Relaxed structures: WMoS2Te2

One point defect at a time was put into WMoS2Te2: W-on-Mo antisite; W vacancy. The perfect cell has 24 atoms. Its lattice was held, and the atoms relaxed.

WMoS2Te2 (P3m1), relaxed in PBE+D3(BJ) (GPAW):
{"group": "P3m1", "cell": {"a": 3.313, "c": 12.774}, "sites": [["Mo", "1b", "1/3", "2/3", 0.7621], ["S", "1b", "1/3", "2/3", 0.3774], ["S", "1c", "2/3", "1/3", 0.8776], ["Te", "1b", "1/3", "2/3", 0.1101], ["Te", "1c", "2/3", "1/3", 0.6121], ["W", "1c", "2/3", "1/3", 0.2609]]}

A neutral W-on-Mo antisite in WMoS2Te2 (P3m1), 24-atom cell, relaxed in PBE+D3(BJ) (GPAW):
{"group": "P3m1", "cell": {"a": 6.627, "c": 12.774}, "sites": [["Mo", "3d", 0.5006, 0.0012, 0.2384], ["S", "1a", 0, 0, 0.6225], ["S", "1c", "2/3", "1/3", 0.1225], ["S", "3d", 0.1665, 0.333, 0.1224], ["S", "3d", 0.5, 0, 0.6225], ["Te", "1a", 0, 0, 0.8897], ["Te", "1c", "2/3", "1/3", 0.3887], ["Te", "3d", 0.167, 0.3339, 0.3881], ["Te", "3d", 0.5, 0, 0.8897], ["W", "1a", 0, 0, 0.2371], ["W", "1c", "2/3", "1/3", 0.739], ["W", "3d", 0.1667, 0.3334, 0.739]]}

A neutral W vacancy in WMoS2Te2 (P3m1), 24-atom cell, relaxed in PBE+D3(BJ) (GPAW):
{"group": "P3m1", "cell": {"a": 6.627, "c": 12.774}, "sites": [["Mo", "1b", "1/3", "2/3", 0.2414], ["Mo", "3d", 0.3344, 0.1672, 0.2404], ["S", "1a", 0, 0, 0.1258], ["S", "1b", "1/3", "2/3", 0.6264], ["S", "3d", 0.0018, 0.5009, 0.1252], ["S", "3d", 0.3096, 0.1548, 0.624], ["Te", "1a", 0, 0, 0.3892], ["Te", "1b", "1/3", "2/3", 0.8665], ["Te", "3d", 0.3353, 0.1676, 0.8956], ["Te", "3d", 0.5002, 0.0005, 0.391], ["W", "3d", 0.5186, 0.0372, 0.7278]]}
